Computed properties of BaFe2N4O14 (C2/c)

BaFe2N4O14 was derived from BaFe2P4O14 (C2/c) by replacing P by N.

Method
Structure relaxed by PBEsol in our DFT code. Also run on that structure: r2SCAN (VASP).

Computing times, on virtual CPUs of a shared AMD EPYC server
Method | k-points | One run
PBEsol (our DFT code) | 5×5×4 | 2.7 min on 4 CPUs
r2SCAN (VASP) | 5×5×4 | not given
HLE17 (VASP) | 5×5×4 | not given
HSE06 (our DFT code) | 3×3×2 | 6.5 min on 8 CPUs
One run is the wall time to compute the 42-atom cell from scratch, at fixed geometry with those k-points, plus any analysis of its bands, orbitals and charges, which differs between methods.

An atom moved by 1.5 Å as the cell relaxed, so its bonds may not be those that it was built with. The cell's proportions changed by 40% as it relaxed. A machine-learned potential finds that this structure, once disturbed, distorts and gains at least 18 meV per atom. PBEsol often misses the gap of magnetic compounds like this one. The density of states is a broadened average over interpolated bands, and can be 20% or more from the value at the Fermi level itself. Bulk BaFe2N4O14 was computed with parallel spins. At its relaxed geometry under PBEsol, the lower of two antiparallel starts ends within 15 meV per magnetic atom, so the true order is left open.

Structure
data_BaFe2N4O14
_symmetry_space_group_name_H-M 'C2/c'
_symmetry_Int_Tables_number 15
_cell_length_a 9.805
_cell_length_b 11.478
_cell_length_c 9.973
_cell_angle_alpha 90
_cell_angle_beta 95.29
_cell_angle_gamma 90
loop_
_atom_site_label
_atom_site_fract_x
_atom_site_fract_y
_atom_site_fract_z
O1 0.2971 0.0437 0.644
O2 0.0263 0.099 0.6003
O3 0.2113 0.0397 0.3143
O4 0.0092 0.1514 0.1093
O5 0.3199 0.3512 0.0167
O6 0.0402 0.6346 0.0556
O7 0.1005 0.4337 0.1575
N1 0.1967 0.4774 0.2335
N2 0.4389 0.3667 0.0041
Fe1 0 0.0232 0.25
Fe2 0 0.5 0
Ba1 0.25 0.75 0

Properties
Formation energy (eV/atom): PBEsol gives −0.748
Spin moment per atom (μB): PBEsol gives 0.31, r2SCAN gives 0.30
Volume per atom (Å³): PBEsol gives 13.30
Density of states within 0.4 eV of E_F (states/eV per atom): PBEsol gives 0.35, r2SCAN gives 0.18

It has no band gap in PBEsol, and the states at the Fermi level are mainly Fe d and O p. The machine-learned potential MACE-MPA-0 has no result, as it relaxes the crystal to another structure. PBEsol+DMFT in the program w2dynamics has no result, as its moments came out too far above those with which the cell was relaxed.